Relaxed structures from a DFT study of Bi on In's site in InP (F-43m)

They can include metastable forms and reference structures, such as a clean host or a free molecule. Learned potentials proposed many of the starting structures, and made any amorphous part.

A periodic cell (BiIn26P27, charge +2), relaxed in r2SCAN+rVV10:
54
Lattice="-8.8286 0 8.8286 0 8.8286 8.8286 -8.8286 8.8286 0" pbc="T T T"
In -2.99 2.99 0.05
In -5.86 5.858 0.063
In -2.945 5.87 2.948
In -2.967 0.045 2.974
In -5.874 2.934 2.952
In -0.047 2.986 2.985
In -8.761 5.855 2.971
In -5.848 8.768 2.981
P -4.412 4.404 4.416
P -7.355 7.355 4.441
P -10.29 10.292 4.431
In -8.782 2.985 5.844
In -2.987 8.77 5.841
In -5.857 0.044 5.858
In -2.95 2.938 5.88
In -11.763 5.907 5.893
In -5.877 5.872 5.884
In -0.059 5.859 5.86
In -8.829 8.83 5.904
In -5.904 11.766 5.901
P -7.366 4.428 7.364
P -10.299 7.36 7.36
P -4.433 7.357 7.361
P -13.229 10.292 7.365
P -7.359 10.294 7.362
P -10.299 13.216 7.36
Bi -8.831 0.035 8.825
In -5.849 2.984 8.779
In -8.829 5.911 8.828
In -2.967 5.859 8.774
In -11.758 8.83 8.829
In -5.902 8.83 8.829
In -8.828 11.758 8.828
P -10.291 4.427 10.292
P -13.219 7.355 10.303
P -7.358 7.359 10.299
P -10.295 10.293 10.295
P -4.424 10.287 10.294
P -7.353 13.21 10.303
P -13.234 13.252 10.315
P -10.318 16.148 10.329
P -16.129 10.345 10.36
In -11.755 11.765 11.749
In -5.892 5.904 11.762
In -8.828 8.831 11.754
P -10.298 7.357 13.22
P -13.245 10.328 13.239
P -7.363 10.29 13.231
P -10.318 13.254 13.23
P -13.242 16.178 13.243
P -16.168 13.256 13.253
P -10.364 10.351 16.126
P -13.255 13.257 16.166
P -16.159 16.146 16.164

A periodic cell (BiIn26P27), relaxed in r2SCAN+rVV10:
54
Lattice="-8.8286 0 8.8286 0 8.8286 8.8286 -8.8286 8.8286 0" pbc="T T T"
In -2.916 2.931 0.045
Bi -8.738 8.672 0.091
In -5.91 3.013 2.921
In -3.023 0.044 3.017
In -0.024 2.987 2.971
P -4.42 4.449 4.409
P -7.374 7.383 4.402
P -10.318 10.329 4.429
In -5.809 0.046 5.81
In -8.783 2.933 5.911
In -2.934 3.007 5.893
In -11.758 5.877 5.899
In -5.894 5.929 5.871
In -2.911 8.809 5.916
In -8.839 8.855 5.886
P -13.225 10.331 7.341
P -7.345 4.445 7.358
P -10.3 7.37 7.359
P -4.418 7.36 7.374
P -7.361 10.31 7.365
P -10.288 13.294 7.37
In -5.854 2.99 8.805
In -8.827 5.909 8.83
In -5.889 8.845 8.837
In -11.77 8.857 8.82
In -8.83 11.797 8.827
In -2.99 5.868 8.859
P -10.299 4.444 10.311
P -13.251 7.381 10.283
P -7.349 7.36 10.309
P -10.29 10.311 10.299
P -4.438 10.324 10.319
P -13.247 13.218 10.329
P -7.378 13.308 10.279
P -16.106 10.443 10.375
P -10.518 16.093 10.491
In -11.784 5.928 11.765
In -8.819 8.845 11.77
In -14.696 8.86 11.788
In -11.761 11.767 11.791
In -14.714 14.715 11.775
In -8.873 14.705 11.819
P -10.28 7.358 13.241
P -7.337 10.322 13.222
P -16.159 13.215 13.239
P -13.205 10.281 13.28
P -10.288 13.196 13.294
P -13.234 16.151 13.254
In -14.695 11.766 14.725
In -17.624 14.697 14.672
P -15.989 16.093 15.974
P -10.271 10.303 16.214
P -13.19 13.195 16.197
In -14.662 14.7 17.615

A periodic cell (BiIn26P27, charge +1, atomic moments summing to 0.5 μB), relaxed in r2SCAN+rVV10:
54
Lattice="-8.8286 0 8.8286 0 8.8286 8.8286 -8.8286 8.8286 0" pbc="T T T"
In -2.973 2.978 0.036
In -5.853 5.858 0.021
In -5.886 2.953 2.942
In -2.95 5.888 2.948
In -2.988 0.035 2.988
In -0.037 2.982 2.976
In -8.807 5.859 2.975
In -5.861 8.803 2.967
P -4.413 4.41 4.416
P -7.359 7.357 4.421
P -10.298 10.297 4.426
In -5.84 0.034 5.84
In -8.79 2.977 5.856
In -2.941 2.95 5.887
In -11.764 5.895 5.893
In -5.88 5.889 5.879
In -0.024 5.856 5.85
In -8.828 8.832 5.895
In -2.967 8.799 5.862
In -5.892 11.767 5.892
P -7.354 4.428 7.357
P -10.298 7.358 7.36
P -4.421 7.356 7.361
P -13.232 10.299 7.357
P -7.358 10.298 7.36
P -10.297 13.239 7.361
In -5.853 2.981 8.793
In -8.828 5.9 8.828
In -2.979 5.855 8.806
In -11.764 8.833 8.828
In -5.894 8.833 8.829
In -8.829 11.769 8.829
Bi -8.823 17.637 8.834
P -10.301 4.428 10.301
P -13.236 7.356 10.298
P -7.358 7.358 10.299
P -10.298 10.298 10.299
P -4.424 10.299 10.301
P -13.245 13.237 10.316
P -7.359 13.24 10.297
P -16.113 10.392 10.373
P -10.409 16.105 10.404
In -5.894 5.895 11.764
In -8.829 8.833 11.763
In -11.765 11.768 11.765
P -10.297 7.356 13.236
P -13.24 10.307 13.245
P -7.355 10.299 13.232
P -16.171 13.237 13.241
P -10.311 13.236 13.248
P -13.242 16.163 13.243
P -10.365 10.379 16.121
P -16.082 16.105 16.077
P -13.238 13.237 16.173

A periodic cell (BiIn63P64, charge +2), relaxed in r2SCAN+rVV10:
128
Lattice="-11.7714 0 11.7714 0 11.7714 11.7714 -11.7714 11.7714 0" pbc="T T T"
In -5.889 5.888 0.007
In -2.99 2.991 0.05
In -8.788 8.787 0.057
In -2.986 0.055 2.988
In -5.898 2.95 2.954
In -0.051 2.99 2.989
In -8.815 5.867 2.956
In -2.953 5.896 2.954
In -11.715 8.788 2.983
In -5.871 8.814 2.956
In -8.786 11.719 2.986
P -4.413 4.41 4.414
P -7.355 7.351 4.417
P -10.296 10.298 4.437
P -13.239 13.242 4.437
In -5.885 0.008 5.886
In -8.818 2.95 5.873
In -2.953 2.951 5.9
In -11.764 5.888 5.882
In -5.885 5.879 5.886
In -0.007 5.888 5.889
In -14.709 8.833 5.897
In -8.815 8.814 5.901
In -2.955 8.814 5.872
In -11.768 11.771 5.912
In -5.887 11.766 5.885
In -8.831 14.713 5.899
P -7.357 4.41 7.358
P -10.304 7.356 7.36
P -4.415 7.352 7.356
P -13.242 10.299 7.365
P -7.357 10.303 7.358
P -16.183 13.235 7.361
P -10.296 13.244 7.365
P -13.236 16.181 7.359
In -8.784 0.054 8.784
In -11.722 2.99 8.782
In -5.872 2.95 8.819
In -14.713 5.902 8.829
In -8.817 5.896 8.818
In -2.955 5.868 8.817
In -17.645 8.833 8.832
In -11.767 8.832 8.833
In -5.899 8.814 8.817
In -0.056 8.787 8.787
In -2.987 11.72 8.784
In -14.708 11.773 8.835
In -8.832 11.766 8.833
In -11.773 14.708 8.834
In -5.9 14.714 8.83
In -8.833 17.647 8.833
P -10.302 4.433 10.301
P -13.244 7.365 10.299
P -7.359 7.356 10.305
P -16.179 10.299 10.301
P -10.301 10.301 10.301
P -4.436 10.299 10.297
P -19.108 13.241 10.304
P -13.24 13.24 10.303
P -7.364 13.244 10.297
P -16.184 16.18 10.306
P -10.298 16.178 10.299
P -13.243 19.103 10.299
In -8.783 2.989 11.721
In -2.983 8.788 11.716
In -11.771 5.913 11.771
In -5.882 5.888 11.764
In -14.71 8.833 11.776
In -8.832 8.833 11.767
In -17.631 11.771 11.774
In -11.771 11.77 11.772
In -5.911 11.771 11.769
Bi 0.001 11.77 11.77
In -14.709 14.708 11.769
In -8.832 14.708 11.775
In -11.771 17.63 11.772
P -13.242 4.434 13.241
P -16.183 7.356 13.238
P -10.299 7.365 13.243
P -19.106 10.299 13.246
P -13.241 10.301 13.241
P -7.363 10.299 13.242
P -16.179 13.244 13.246
P -10.302 13.24 13.241
P -4.435 13.242 13.24
P -13.244 16.177 13.245
P -7.357 16.18 13.238
P -10.298 19.103 13.245
P -22.025 13.294 13.291
P -19.125 16.192 13.256
P -16.184 19.131 13.253
P -13.292 22.027 13.292
In -8.831 5.902 14.712
In -11.775 8.832 14.71
In -5.897 8.833 14.71
In -14.711 11.767 14.71
In -8.833 11.773 14.708
In -17.645 14.714 14.712
In -11.768 14.709 14.71
In -14.71 17.647 14.71
P -13.238 7.356 16.183
P -16.185 10.303 16.185
P -10.3 10.299 16.178
P -13.246 13.244 16.178
P -7.359 13.235 16.183
P -19.128 13.257 16.187
P -22.058 16.192 16.19
P -16.188 16.191 16.186
P -10.305 16.181 16.185
P -19.126 19.131 16.187
P -13.253 19.131 16.184
P -16.187 22.06 16.188
In -8.833 8.833 17.645
In -11.774 11.772 17.63
In -14.713 14.714 17.642
In -17.657 17.66 17.656
P -13.245 10.3 19.106
P -10.303 13.242 19.107
P -16.188 13.257 19.126
P -19.128 16.192 19.127
P -13.257 16.192 19.123
P -22.06 19.13 19.129
P -16.188 19.131 19.125
P -19.126 22.059 19.126
P -13.292 13.294 22.024
P -22.02 22.024 22.02
P -16.191 16.192 22.057
P -19.13 19.13 22.06

A periodic cell (BiIn63P64), relaxed in r2SCAN+rVV10:
128
Lattice="-11.7714 0 11.7714 0 11.7714 11.7714 -11.7714 11.7714 0" pbc="T T T"
In -2.965 2.959 0.019
In -5.876 5.867 0.007
In -2.951 5.893 2.946
In -0.011 2.972 2.977
In -8.8 11.767 2.972
P -4.421 4.418 4.414
P -7.363 7.363 4.409
P -10.309 10.3 4.41
P -13.254 13.244 4.419
In -5.888 0.003 5.884
In -2.951 2.95 5.889
In -5.89 5.894 5.882
In -0.006 5.874 5.881
In -8.835 8.832 5.882
In -11.779 11.77 5.886
In -5.881 11.759 5.891
In -8.826 14.703 5.89
P -7.359 4.419 7.351
P -10.302 7.358 7.353
P -4.418 7.362 7.355
P -13.248 10.293 7.355
P -7.364 10.296 7.357
P -16.187 13.244 7.356
P -10.306 13.237 7.359
P -13.25 16.185 7.361
In -11.753 2.96 8.807
In -5.883 2.95 8.821
In -8.826 5.894 8.821
In -2.945 5.892 8.827
In -11.776 8.824 8.827
In -5.892 8.828 8.827
In -14.718 11.768 8.825
In -8.834 11.767 8.83
In -2.965 11.753 8.807
In -11.777 14.712 8.828
In -5.884 14.701 8.833
In -8.824 17.642 8.827
P -10.293 4.42 10.297
P -13.244 7.35 10.3
P -7.357 7.355 10.3
P -16.189 10.294 10.295
P -10.303 10.292 10.3
P -4.42 10.293 10.305
P -19.125 13.244 10.289
P -13.246 13.236 10.298
P -7.362 13.236 10.303
P -16.183 16.186 10.294
P -10.305 16.182 10.3
P -13.245 19.134 10.299
In -8.794 2.973 11.761
In -11.771 5.883 11.773
In -5.892 5.874 11.766
In -14.717 8.824 11.768
In -8.831 8.823 11.772
In -2.99 8.784 11.776
In -17.657 11.77 11.764
In -11.774 11.765 11.769
In -5.891 11.767 11.777
In -14.715 14.712 11.766
In -8.834 14.71 11.772
In -11.775 17.657 11.768
Bi -11.762 23.511 11.783
P -10.298 7.349 13.246
P -16.191 7.358 13.242
P -19.133 10.3 13.234
P -13.243 10.292 13.241
P -7.358 10.29 13.247
P -16.185 13.238 13.237
P -10.303 13.235 13.241
P -13.244 16.182 13.239
P -7.368 16.185 13.244
P -10.308 19.137 13.236
P -13.247 4.42 13.251
P -4.424 13.241 13.253
P -21.965 13.356 13.348
P -19.111 16.189 13.25
P -16.211 19.09 13.252
P -13.386 21.945 13.375
In -17.661 8.832 14.709
In -11.772 8.823 14.713
In -14.714 11.767 14.71
In -8.83 11.766 14.714
In -17.653 14.703 14.717
In -11.772 14.71 14.71
In -5.897 14.72 14.717
In -20.599 17.647 14.716
In -14.717 17.642 14.72
In -8.835 17.666 14.708
In -17.661 20.587 14.717
In -2.993 11.771 14.762
In -11.784 20.559 14.755
P -13.244 7.355 16.186
P -16.186 10.296 16.18
P -10.297 10.29 16.186
P -19.108 13.238 16.206
P -13.24 13.235 16.182
P -7.361 13.241 16.183
P -22.065 16.19 16.204
P -16.184 16.169 16.191
P -10.3 16.185 16.176
P -19.127 19.112 16.189
P -13.248 19.09 16.213
P -16.213 22.053 16.214
In -8.827 14.72 17.647
In -14.716 8.828 17.651
In -11.767 11.767 17.653
In -14.71 14.701 17.66
In -17.654 17.642 17.66
In -11.766 17.639 17.667
In -20.597 20.587 17.655
In -14.716 20.585 17.661
P -13.239 10.293 19.124
P -16.193 13.235 19.122
P -10.291 13.24 19.12
P -19.124 16.169 19.131
P -13.244 16.18 19.124
P -22.063 19.091 19.104
P -16.183 19.113 19.132
P -19.101 22.054 19.103
In -8.781 11.771 20.551
In -14.711 17.644 20.604
In -23.539 20.556 20.555
In -17.654 20.585 20.599
P -21.94 21.947 21.93
P -13.331 13.329 21.983
P -16.191 16.18 22.071
P -19.101 19.09 22.067
In -20.56 20.559 23.531

A periodic cell (BiIn63P64, charge +1, atomic moments summing to 0.5 μB), relaxed in r2SCAN+rVV10:
128
Lattice="-11.7714 0 11.7714 0 11.7714 11.7714 -11.7714 11.7714 0" pbc="T T T"
In -2.979 2.979 0.03
In -5.884 5.884 0.008
In -8.79 8.79 0.025
In -5.892 2.95 2.949
In -8.825 5.883 2.947
In -2.95 5.894 2.949
In -5.881 8.826 2.946
In -2.986 0.029 2.985
In -0.031 2.981 2.98
In -11.747 8.79 2.982
In -8.794 11.744 2.978
P -4.417 4.418 4.416
P -7.359 7.36 4.413
P -10.303 10.302 4.422
P -13.243 13.242 4.425
In -5.886 0.01 5.886
In -8.823 2.95 5.88
In -2.949 2.95 5.891
In -11.764 5.884 5.888
In -5.887 5.891 5.885
In -0.009 5.884 5.885
In -14.714 8.827 5.894
In -8.826 8.826 5.89
In -2.948 8.826 5.88
In -11.772 11.772 5.899
In -5.886 11.763 5.886
In -8.829 14.711 5.891
P -7.356 4.418 7.355
P -10.3 7.359 7.358
P -4.414 7.359 7.357
P -13.244 10.299 7.36
P -7.359 10.3 7.359
P -16.184 13.245 7.359
P -10.3 13.244 7.361
P -13.244 16.185 7.36
In -8.786 0.029 8.786
In -11.741 2.979 8.794
In -5.881 2.95 8.822
In -14.713 5.889 8.829
In -8.823 5.894 8.823
In -2.948 5.883 8.824
In -17.65 8.827 8.829
In -11.77 8.831 8.83
In -5.891 8.826 8.825
In -0.026 8.79 8.789
In -2.978 11.742 8.794
In -14.713 11.774 8.83
In -8.831 11.77 8.831
In -11.774 14.713 8.831
In -5.89 14.711 8.829
In -8.829 17.648 8.829
P -10.3 4.427 10.3
P -13.245 7.36 10.298
P -7.358 7.359 10.3
P -16.183 10.299 10.299
P -10.301 10.3 10.301
P -4.424 10.301 10.303
P -19.118 13.243 10.3
P -13.243 13.242 10.301
P -7.361 13.244 10.3
P -16.184 16.185 10.299
P -10.3 16.182 10.3
P -13.242 19.121 10.302
In -8.792 2.981 11.742
In -2.983 8.79 11.747
In -11.772 5.9 11.771
In -5.887 5.884 11.764
In -14.713 8.831 11.773
In -8.831 8.83 11.77
In -17.645 11.772 11.771
In -11.772 11.772 11.772
In -5.9 11.772 11.772
In -14.713 14.713 11.769
In -8.831 14.713 11.774
In -11.772 17.646 11.771
Bi -11.769 23.534 11.773
P -13.243 4.427 13.242
P -16.185 7.359 13.243
P -10.298 7.359 13.245
P -19.12 10.301 13.24
P -13.243 10.3 13.242
P -7.36 10.298 13.245
P -16.183 13.244 13.243
P -10.301 13.242 13.242
P -4.426 13.243 13.243
P -19.119 16.193 13.25
P -13.243 16.182 13.243
P -7.36 16.185 13.243
P -10.302 19.121 13.241
P -21.99 13.328 13.325
P -16.197 19.115 13.251
P -13.335 21.987 13.334
In -8.83 5.89 14.714
In -11.774 8.831 14.713
In -5.894 8.827 14.714
In -14.713 11.77 14.712
In -8.831 11.774 14.713
In -17.653 14.711 14.714
In -11.77 14.713 14.713
In -14.714 17.648 14.715
P -13.243 7.359 16.185
P -16.184 10.3 16.184
P -10.298 10.298 16.183
P -19.12 13.246 16.195
P -13.244 13.244 16.183
P -7.359 13.244 16.184
P -22.065 16.193 16.196
P -16.186 16.182 16.186
P -10.3 16.185 16.183
P -19.127 19.123 16.188
P -13.25 19.116 16.197
P -16.198 22.061 16.199
In -8.829 8.827 17.649
In -11.771 11.772 17.644
In -14.714 14.711 17.653
In -17.657 17.652 17.658
P -13.241 10.301 19.119
P -16.194 13.246 19.121
P -10.3 13.243 19.117
P -19.128 16.182 19.129
P -13.248 16.192 19.12
P -22.064 19.115 19.117
P -16.187 19.124 19.128
P -19.116 22.061 19.116
P -13.322 13.323 21.993
P -21.98 21.985 21.979
P -16.194 16.192 22.066
P -19.117 19.115 22.064

A periodic cell (BiIn26P27, charge +2), relaxed in HSE06:
54
Lattice="-8.8286 0 8.8286 0 8.8286 8.8286 -8.8286 8.8286 0" pbc="T T T"
In -2.986 2.989 0.049
In -5.855 5.855 0.059
In -2.946 5.873 2.949
In -2.97 0.049 2.974
In -5.878 2.937 2.952
In -0.049 2.986 2.985
In -8.765 5.852 2.977
In -5.844 8.769 2.986
P -4.411 4.402 4.417
P -7.353 7.354 4.437
P -10.291 10.293 4.429
In -8.779 2.991 5.84
In -2.989 8.771 5.84
In -5.854 0.047 5.854
In -2.948 2.939 5.883
In -11.765 5.907 5.892
In -5.878 5.871 5.883
In -0.058 5.856 5.855
In -8.827 8.83 5.904
In -5.902 11.769 5.899
P -7.363 4.424 7.364
P -10.298 7.357 7.359
P -4.43 7.355 7.358
P -13.232 10.291 7.366
P -7.356 10.296 7.36
P -10.296 13.221 7.36
Bi -8.835 0.032 8.826
In -5.844 2.988 8.781
In -8.829 5.908 8.829
In -2.972 5.856 8.772
In -11.756 8.83 8.829
In -5.901 8.83 8.828
In -8.828 11.756 8.829
P -10.294 4.424 10.295
P -13.223 7.355 10.302
P -7.357 7.358 10.298
P -10.298 10.296 10.299
P -4.424 10.292 10.294
P -7.354 13.217 10.301
P -13.235 13.253 10.316
P -10.316 16.148 10.326
P -16.132 10.337 10.353
In -5.893 5.905 11.764
In -8.829 8.829 11.753
In -11.758 11.769 11.753
P -10.3 7.357 13.226
P -13.244 10.326 13.241
P -7.365 10.29 13.232
P -10.319 13.253 13.234
P -13.241 16.179 13.242
P -16.169 13.252 13.25
P -10.355 10.345 16.126
P -13.251 13.252 16.169
P -16.164 16.153 16.168

A periodic cell (BiIn26P27, charge +1, net moment 1 μB), relaxed in HSE06:
54
Lattice="-8.8286 0 8.8286 0 8.8286 8.8286 -8.8286 8.8286 0" pbc="T T T"
In -2.967 2.971 0.036
In -5.857 5.863 0.019
In -5.887 2.955 2.941
In -2.949 5.89 2.945
In -2.982 0.031 2.981
In -0.035 2.975 2.97
In -8.808 5.864 2.972
In -5.867 8.804 2.962
P -4.413 4.413 4.415
P -7.36 7.359 4.421
P -10.301 10.299 4.425
In -5.847 0.031 5.846
In -8.791 2.971 5.861
In -2.942 2.953 5.888
In -11.765 5.893 5.891
In -5.882 5.889 5.881
In -0.023 5.861 5.855
In -8.829 8.834 5.894
In -2.96 8.8 5.868
In -5.891 11.768 5.891
P -7.357 4.427 7.359
P -10.3 7.358 7.357
P -4.421 7.358 7.362
P -13.233 10.298 7.357
P -7.357 10.299 7.359
P -10.295 13.242 7.363
In -5.858 2.976 8.794
In -8.829 5.902 8.829
In -2.975 5.86 8.807
In -11.763 8.834 8.827
In -5.895 8.834 8.829
In -8.828 11.769 8.828
Bi -8.823 17.633 8.835
P -10.298 4.427 10.3
P -13.237 7.359 10.296
P -7.356 7.358 10.301
P -10.299 10.3 10.3
P -4.424 10.299 10.302
P -13.244 13.237 10.311
P -7.361 13.243 10.296
P -16.13 10.373 10.354
P -10.391 16.118 10.387
In -5.892 5.894 11.766
In -8.828 8.834 11.762
In -11.766 11.768 11.767
P -10.296 7.357 13.235
P -13.24 10.3 13.246
P -7.355 10.298 13.232
P -16.176 13.237 13.241
P -10.306 13.235 13.248
P -13.242 16.17 13.243
P -10.346 10.361 16.139
P -16.098 16.118 16.095
P -13.237 13.235 16.179

A periodic cell (BiIn26P27), relaxed in HSE06:
54
Lattice="-8.8286 0 8.8286 0 8.8286 8.8286 -8.8286 8.8286 0" pbc="T T T"
In -2.916 2.931 0.04
Bi -8.753 8.69 0.075
In -5.905 3.004 2.924
In -3.009 0.04 3.007
In -0.017 2.978 2.963
P -4.418 4.448 4.41
P -7.375 7.381 4.406
P -10.312 10.328 4.427
In -5.82 0.041 5.823
In -8.788 2.932 5.912
In -2.935 2.999 5.893
In -11.76 5.876 5.897
In -5.892 5.927 5.876
In -2.91 8.813 5.918
In -8.838 8.856 5.889
P -13.227 10.329 7.346
P -7.347 4.442 7.359
P -10.299 7.367 7.357
P -4.416 7.363 7.376
P -7.359 10.314 7.365
P -10.29 13.29 7.368
In -5.864 2.981 8.81
In -14.669 5.878 8.791
In -8.826 5.909 8.832
In -5.889 8.847 8.837
In -11.767 8.855 8.82
In -8.83 11.799 8.828
In -2.981 5.875 8.858
P -10.297 4.441 10.31
P -13.248 7.381 10.284
P -7.346 7.36 10.311
P -10.292 10.314 10.3
P -4.433 10.322 10.317
P -13.246 13.219 10.32
P -7.373 13.301 10.283
P -16.123 10.413 10.358
P -10.49 16.11 10.47
In -11.779 5.926 11.766
In -8.819 8.847 11.769
In -14.701 8.852 11.784
In -11.762 11.77 11.792
In -14.711 14.712 11.777
In -8.868 14.709 11.812
P -10.28 7.363 13.243
P -7.339 10.321 13.226
P -16.167 13.218 13.242
P -13.209 10.276 13.275
P -10.282 13.202 13.29
P -13.234 16.159 13.254
In -14.694 11.768 14.722
In -17.627 14.705 14.68
P -16.011 16.11 16.002
P -10.267 10.299 16.219
P -13.195 13.2 16.202

A periodic cell (BiIn26P27, charge +2), relaxed in DD-RSH-CAM:
54
Lattice="-8.8286 0 8.8286 0 8.8286 8.8286 -8.8286 8.8286 0" pbc="T T T"
In -2.986 2.988 0.048
In -5.856 5.856 0.06
In -2.946 5.872 2.949
In -2.969 0.048 2.973
In -5.877 2.936 2.952
In -0.048 2.986 2.984
In -8.764 5.853 2.975
In -5.844 8.768 2.986
P -4.411 4.402 4.417
P -7.354 7.354 4.438
P -10.29 10.292 4.429
In -8.78 2.99 5.841
In -2.988 8.77 5.84
In -5.856 0.046 5.855
In -2.948 2.938 5.883
In -11.765 5.907 5.892
In -5.878 5.87 5.884
In -0.058 5.857 5.857
In -8.827 8.83 5.904
In -5.902 11.769 5.9
P -7.364 4.424 7.365
P -10.299 7.358 7.359
P -4.431 7.356 7.358
P -13.232 10.291 7.367
P -7.356 10.296 7.36
P -10.296 13.22 7.36
Bi -8.836 0.033 8.826
In -5.845 2.987 8.781
In -8.829 5.908 8.829
In -2.971 5.857 8.772
In -11.755 8.83 8.829
In -5.902 8.83 8.828
In -8.828 11.756 8.829
P -10.293 4.424 10.294
P -13.223 7.355 10.302
P -7.357 7.358 10.299
P -10.298 10.296 10.299
P -4.423 10.291 10.294
P -7.354 13.216 10.301
P -13.234 13.254 10.316
P -10.313 16.151 10.324
P -16.134 10.335 10.352
In -5.893 5.905 11.764
In -8.829 8.829 11.753
In -11.758 11.769 11.753
P -10.299 7.357 13.225
P -13.244 10.327 13.241
P -7.365 10.29 13.233
P -10.319 13.254 13.233
P -13.241 16.179 13.242
P -16.169 13.253 13.251
P -10.353 10.344 16.128
P -13.252 13.254 16.168
P -16.167 16.156 16.171

A periodic cell (BiIn26P27, charge +1, net moment 1 μB), relaxed in DD-RSH-CAM:
54
Lattice="-8.8286 0 8.8286 0 8.8286 8.8286 -8.8286 8.8286 0" pbc="T T T"
In -2.966 2.97 0.036
In -5.858 5.864 0.019
In -5.888 2.955 2.94
In -2.949 5.89 2.946
In -2.982 0.032 2.981
In -0.036 2.974 2.969
In -8.808 5.864 2.97
In -5.869 8.804 2.961
P -4.413 4.413 4.415
P -7.361 7.359 4.421
P -10.3 10.298 4.426
In -5.847 0.032 5.846
In -8.791 2.97 5.862
In -2.941 2.953 5.889
In -11.765 5.893 5.891
In -5.882 5.889 5.88
In -0.022 5.862 5.856
In -8.829 8.834 5.895
In -2.959 8.8 5.87
In -5.891 11.768 5.891
P -7.358 4.428 7.36
P -10.3 7.358 7.357
P -4.421 7.358 7.362
P -13.233 10.298 7.358
P -7.357 10.3 7.359
P -10.295 13.242 7.363
In -5.858 2.975 8.794
In -8.829 5.903 8.829
In -2.974 5.861 8.807
In -11.762 8.833 8.828
In -5.895 8.833 8.829
In -8.828 11.768 8.828
Bi -8.822 17.63 8.836
P -10.298 4.427 10.3
P -13.237 7.36 10.296
P -7.356 7.358 10.301
P -10.299 10.3 10.3
P -4.424 10.299 10.302
P -13.245 13.237 10.311
P -7.362 13.244 10.295
P -16.134 10.371 10.351
P -10.39 16.122 10.385
In -5.892 5.893 11.765
In -8.828 8.833 11.761
In -11.766 11.767 11.768
P -10.295 7.358 13.235
P -13.24 10.299 13.246
P -7.355 10.298 13.232
P -16.176 13.237 13.241
P -10.305 13.235 13.248
P -13.242 16.169 13.243
P -10.342 10.358 16.143
P -16.1 16.122 16.096
P -13.237 13.235 16.179

A periodic cell (BiIn26P27), relaxed in DD-RSH-CAM:
54
Lattice="-8.8286 0 8.8286 0 8.8286 8.8286 -8.8286 8.8286 0" pbc="T T T"
In -2.913 2.928 0.04
Bi -8.748 8.679 0.08
In -5.906 3.007 2.923
In -3.012 0.043 3.009
In -0.019 2.977 2.962
P -4.418 4.448 4.41
P -7.376 7.382 4.404
P -10.312 10.328 4.428
In -5.818 0.044 5.821
In -8.788 2.929 5.916
In -2.933 3 5.894
In -11.759 5.875 5.898
In -5.893 5.928 5.874
In -2.907 8.813 5.922
In -8.837 8.856 5.889
P -13.226 10.33 7.347
P -7.348 4.444 7.358
P -10.299 7.367 7.357
P -4.416 7.364 7.375
P -7.359 10.315 7.364
P -10.289 13.292 7.369
In -5.865 2.98 8.808
In -8.826 5.91 8.832
In -5.889 8.847 8.837
In -11.766 8.855 8.821
In -8.83 11.799 8.828
In -2.981 5.876 8.858
P -10.298 4.442 10.31
P -13.25 7.381 10.283
P -7.346 7.361 10.311
P -10.292 10.314 10.3
P -4.435 10.324 10.316
P -13.246 13.218 10.32
P -7.375 13.305 10.281
P -16.129 10.412 10.353
P -10.491 16.115 10.469
In -11.78 5.926 11.766
In -8.819 8.846 11.769
In -14.703 8.854 11.782
In -11.762 11.769 11.793
In -14.711 14.711 11.777
In -8.87 14.71 11.811
P -10.28 7.363 13.243
P -7.34 10.323 13.225
P -16.168 13.217 13.241
P -13.208 10.274 13.276
P -10.281 13.201 13.292
P -13.234 16.157 13.254
In -14.693 11.767 14.722
In -17.626 14.706 14.68
P -16.012 16.115 16
P -10.258 10.291 16.228
P -13.193 13.198 16.203
In -14.67 14.708 17.618
